Relaxed structures: Mg3TeSe2

Biaxial strain was applied to Mg3TeSe2 in the (010) plane. Positive strain is tensile. Indices refer to the conventional cell of the ordered crystal (Immm). The atoms and the rest of the lattice relaxed, so that the only stress is the imposed one.

Mg3TeSe2 (Immm), relaxed in HSE06 (VASP):
{"group": "Immm", "cell": {"a": 3.964, "b": 5.637, "c": 11.929}, "sites": [["Mg", "2a", 0, 0, 0], ["Mg", "4i", 0, 0, 0.3188], ["Se", "4j", 0, 0.5, 0.334], ["Te", "2d", 0, 0.5, 0]]}

Mg3TeSe2 (Immm), relaxed in OFR2 (VASP):
{"group": "Immm", "cell": {"a": 3.938, "b": 5.602, "c": 11.847}, "sites": [["Mg", "2a", 0, 0, 0], ["Mg", "4i", 0, 0, 0.319], ["Se", "4j", 0, 0.5, 0.3343], ["Te", "2d", 0, 0.5, 0]]}

Mg3TeSe2 (Immm), -2% biaxial strain in the (010) plane, relaxed in HSE06 (VASP):
{"group": "Immm", "cell": {"a": 3.885, "b": 5.707, "c": 11.691}, "sites": [["Mg", "2a", 0, 0, 0], ["Mg", "4i", 0, 0, 0.3191], ["Se", "4j", 0, 0.5, 0.3349], ["Te", "2d", 0, 0.5, 0]]}

Mg3TeSe2 (Immm), -2% biaxial strain in the (010) plane, relaxed in PBEsol (VASP):
{"group": "Immm", "cell": {"a": 3.878, "b": 5.687, "c": 11.663}, "sites": [["Mg", "2a", 0, 0, 0], ["Mg", "4i", 0, 0, 0.3191], ["Se", "4j", 0, 0.5, 0.3353], ["Te", "2d", 0, 0.5, 0]]}

Mg3TeSe2 (Immm), -2% biaxial strain in the (010) plane, relaxed in r2SCAN (VASP):
{"group": "Immm", "cell": {"a": 3.893, "b": 5.723, "c": 11.717}, "sites": [["Mg", "2a", 0, 0, 0], ["Mg", "4i", 0, 0, 0.3192], ["Se", "4j", 0, 0.5, 0.3347], ["Te", "2d", 0, 0.5, 0]]}

Mg3TeSe2 (Immm), -2% biaxial strain in the (010) plane, relaxed in OFR2 (VASP):
{"group": "Immm", "cell": {"a": 3.859, "b": 5.668, "c": 11.61}, "sites": [["Mg", "2a", 0, 0, 0], ["Mg", "4i", 0, 0, 0.3193], ["Se", "4j", 0, 0.5, 0.3351], ["Te", "2d", 0, 0.5, 0]]}

Mg3TeSe2 (Immm), -2% biaxial strain in the (010) plane, relaxed in WC (SIESTA):
{"group": "Immm", "cell": {"a": 3.911, "b": 5.724, "c": 11.756}, "sites": [["Mg", "2a", 0, 0, 0], ["Mg", "4i", 0, 0, 0.3197], ["Se", "4j", 0, 0.5, 0.3352], ["Te", "2d", 0, 0.5, 0]]}

Mg3TeSe2 (Immm), -1% biaxial strain in the (010) plane, relaxed in HSE06 (VASP):
{"group": "Immm", "cell": {"a": 3.925, "b": 5.671, "c": 11.81}, "sites": [["Mg", "2a", 0, 0, 0], ["Mg", "4i", 0, 0, 0.319], ["Se", "4j", 0, 0.5, 0.3345], ["Te", "2d", 0, 0.5, 0]]}

Mg3TeSe2 (Immm), -1% biaxial strain in the (010) plane, relaxed in PBEsol (VASP):
{"group": "Immm", "cell": {"a": 3.917, "b": 5.655, "c": 11.782}, "sites": [["Mg", "2a", 0, 0, 0], ["Mg", "4i", 0, 0, 0.319], ["Se", "4j", 0, 0.5, 0.335], ["Te", "2d", 0, 0.5, 0]]}

Mg3TeSe2 (Immm), -1% biaxial strain in the (010) plane, relaxed in r2SCAN (VASP):
{"group": "Immm", "cell": {"a": 3.933, "b": 5.686, "c": 11.836}, "sites": [["Mg", "2a", 0, 0, 0], ["Mg", "4i", 0, 0, 0.3191], ["Se", "4j", 0, 0.5, 0.3343], ["Te", "2d", 0, 0.5, 0]]}

Mg3TeSe2 (Immm), -1% biaxial strain in the (010) plane, relaxed in OFR2 (VASP):
{"group": "Immm", "cell": {"a": 3.898, "b": 5.634, "c": 11.729}, "sites": [["Mg", "2a", 0, 0, 0], ["Mg", "4i", 0, 0, 0.3192], ["Se", "4j", 0, 0.5, 0.3347], ["Te", "2d", 0, 0.5, 0]]}

Mg3TeSe2 (Immm), -1% biaxial strain in the (010) plane, relaxed in WC (SIESTA):
{"group": "Immm", "cell": {"a": 3.951, "b": 5.697, "c": 11.876}, "sites": [["Mg", "2a", 0, 0, 0], ["Mg", "4i", 0, 0, 0.3196], ["Se", "4j", 0, 0.5, 0.3349], ["Te", "2d", 0, 0.5, 0]]}

Mg3TeSe2 (Immm), +1% biaxial strain in the (010) plane, relaxed in HSE06 (VASP):
{"group": "Immm", "cell": {"a": 4.004, "b": 5.603, "c": 12.049}, "sites": [["Mg", "2a", 0, 0, 0], ["Mg", "4i", 0, 0, 0.3186], ["Se", "4j", 0, 0.5, 0.3336], ["Te", "2d", 0, 0.5, 0]]}

Mg3TeSe2 (Immm), +1% biaxial strain in the (010) plane, relaxed in PBEsol (VASP):
{"group": "Immm", "cell": {"a": 3.997, "b": 5.595, "c": 12.02}, "sites": [["Mg", "2a", 0, 0, 0], ["Mg", "4i", 0, 0, 0.3187], ["Se", "4j", 0, 0.5, 0.3342], ["Te", "2d", 0, 0.5, 0]]}

Mg3TeSe2 (Immm), +1% biaxial strain in the (010) plane, relaxed in r2SCAN (VASP):
{"group": "Immm", "cell": {"a": 4.013, "b": 5.617, "c": 12.075}, "sites": [["Mg", "2a", 0, 0, 0], ["Mg", "4i", 0, 0, 0.3188], ["Se", "4j", 0, 0.5, 0.3334], ["Te", "2d", 0, 0.5, 0]]}

Mg3TeSe2 (Immm), +1% biaxial strain in the (010) plane, relaxed in OFR2 (VASP):
{"group": "Immm", "cell": {"a": 3.977, "b": 5.573, "c": 11.966}, "sites": [["Mg", "2a", 0, 0, 0], ["Mg", "4i", 0, 0, 0.3191], ["Se", "4j", 0, 0.5, 0.3339], ["Te", "2d", 0, 0.5, 0]]}

Mg3TeSe2 (Immm), +1% biaxial strain in the (010) plane, relaxed in WC (SIESTA):
{"group": "Immm", "cell": {"a": 4.031, "b": 5.643, "c": 12.116}, "sites": [["Mg", "2a", 0, 0, 0], ["Mg", "4i", 0, 0, 0.3195], ["Se", "4j", 0, 0.5, 0.3341], ["Te", "2d", 0, 0.5, 0]]}

Mg3TeSe2 (Immm), +2% biaxial strain in the (010) plane, relaxed in HSE06 (VASP):
{"group": "Immm", "cell": {"a": 4.044, "b": 5.572, "c": 12.168}, "sites": [["Mg", "2a", 0, 0, 0], ["Mg", "4i", 0, 0, 0.3184], ["Se", "4j", 0, 0.5, 0.3331], ["Te", "2d", 0, 0.5, 0]]}

Mg3TeSe2 (Immm), +2% biaxial strain in the (010) plane, relaxed in PBEsol (VASP):
{"group": "Immm", "cell": {"a": 4.036, "b": 5.566, "c": 12.139}, "sites": [["Mg", "2a", 0, 0, 0], ["Mg", "4i", 0, 0, 0.3185], ["Se", "4j", 0, 0.5, 0.3338], ["Te", "2d", 0, 0.5, 0]]}

Mg3TeSe2 (Immm), +2% biaxial strain in the (010) plane, relaxed in r2SCAN (VASP):
{"group": "Immm", "cell": {"a": 4.052, "b": 5.585, "c": 12.195}, "sites": [["Mg", "2a", 0, 0, 0], ["Mg", "4i", 0, 0, 0.3186], ["Se", "4j", 0, 0.5, 0.3329], ["Te", "2d", 0, 0.5, 0]]}

Mg3TeSe2 (Immm), +2% biaxial strain in the (010) plane, relaxed in OFR2 (VASP):
{"group": "Immm", "cell": {"a": 4.016, "b": 5.543, "c": 12.084}, "sites": [["Mg", "2a", 0, 0, 0], ["Mg", "4i", 0, 0, 0.319], ["Se", "4j", 0, 0.5, 0.3335], ["Te", "2d", 0, 0.5, 0]]}

Mg3TeSe2 (Immm), +2% biaxial strain in the (010) plane, relaxed in WC (SIESTA):
{"group": "Immm", "cell": {"a": 4.071, "b": 5.616, "c": 12.236}, "sites": [["Mg", "2a", 0, 0, 0], ["Mg", "4i", 0, 0, 0.3193], ["Se", "4j", 0, 0.5, 0.3337], ["Te", "2d", 0, 0.5, 0]]}

Mg3TeSe2 (Immm), +2% biaxial strain in the (010) plane, other dimensions held, relaxed in HSE06 (VASP):
{"group": "Immm", "cell": {"a": 4.044, "b": 5.637, "c": 12.168}, "sites": [["Mg", "2a", 0, 0, 0], ["Mg", "4i", 0, 0, 0.3184], ["Se", "4j", 0, 0.5, 0.3332], ["Te", "2d", 0, 0.5, 0]]}

Mg3TeSe2 (Immm), +2% biaxial strain in the (010) plane, other dimensions held, relaxed in PBEsol (VASP):
{"group": "Immm", "cell": {"a": 4.036, "b": 5.625, "c": 12.139}, "sites": [["Mg", "2a", 0, 0, 0], ["Mg", "4i", 0, 0, 0.3186], ["Se", "4j", 0, 0.5, 0.3338], ["Te", "2d", 0, 0.5, 0]]}

Mg3TeSe2 (Immm), +2% biaxial strain in the (010) plane, other dimensions held, relaxed in r2SCAN (VASP):
{"group": "Immm", "cell": {"a": 4.052, "b": 5.651, "c": 12.195}, "sites": [["Mg", "2a", 0, 0, 0], ["Mg", "4i", 0, 0, 0.3186], ["Se", "4j", 0, 0.5, 0.3329], ["Te", "2d", 0, 0.5, 0]]}

Mg3TeSe2 (Immm), +2% biaxial strain in the (010) plane, other dimensions held, relaxed in OFR2 (VASP):
{"group": "Immm", "cell": {"a": 4.016, "b": 5.602, "c": 12.084}, "sites": [["Mg", "2a", 0, 0, 0], ["Mg", "4i", 0, 0, 0.319], ["Se", "4j", 0, 0.5, 0.3334], ["Te", "2d", 0, 0.5, 0]]}

Mg3TeSe2 (Immm), +2% biaxial strain in the (010) plane, other dimensions held, relaxed in WC (SIESTA):
{"group": "Immm", "cell": {"a": 4.071, "b": 5.67, "c": 12.236}, "sites": [["Mg", "2a", 0, 0, 0], ["Mg", "4i", 0, 0, 0.3194], ["Se", "4j", 0, 0.5, 0.3337], ["Te", "2d", 0, 0.5, 0]]}
